Ru4GeP (P4mm)

Ru4GeP was built from Ru4AsP (P4mm; itself made from Fe2As by substitution) by replacing As by Ge.

Method
VASP relaxed the cell in r2SCAN, with PBE PAW potentials (P, Ge_d, Ru_pv), a 500 eV cutoff, Gaussian smearing of 0.1 eV. A copy was also relaxed with the machine-learned potential PET-OMat-S.

Computing times, on virtual CPUs of a shared Intel Xeon server
Method | k-points | One run
r2SCAN (VASP) | 11×11×7 | 4.5 min on 1 CPU
PET-OMat-S | n/a | under 1 s on 1 CPU
One run is the wall time to compute the 6-atom cell from scratch, at fixed geometry with those k-points, plus any analysis of its bands, orbitals and charges, which differs between methods.

The formation energy's elemental references include orthorhombic P. The density of states is a broadened average over interpolated bands, and can be 20% or more from the value at the Fermi level itself. A review of the runs doubts the density of states, as the average over energy may be far from the value at the Fermi level itself, and can even change the other way.

Structure
data_Ru4GeP
_symmetry_space_group_name_H-M 'P4mm'
_symmetry_Int_Tables_number 99
_cell_length_a 3.787
_cell_length_b 3.787
_cell_length_c 5.897
_cell_angle_alpha 90
_cell_angle_beta 90
_cell_angle_gamma 90
loop_
_atom_site_label
_atom_site_fract_x
_atom_site_fract_y
_atom_site_fract_z
P1 0 0 0.7434
Ge1 0.5 0.5 0.2652
Ru1 0 0 0.3617
Ru2 0.5 0.5 0.6648
Ru3 0 0.5 0.9825

Properties
Formation energy (eV/atom): r2SCAN gives −0.108, PET-OMat-S gives −0.108
Volume per atom (Å³): r2SCAN gives 14.10, PET-OMat-S gives 14.30
Bulk modulus (GPa): PET-OMat-S gives 225
Density of states at E_F (states/eV per atom): r2SCAN gives 1.00

It has no band gap in r2SCAN, and the states at the Fermi level are mainly Ru d.

Stability
At 0 K, PET-OMat-S finds no imaginary vibration in a supercell of 48 atoms.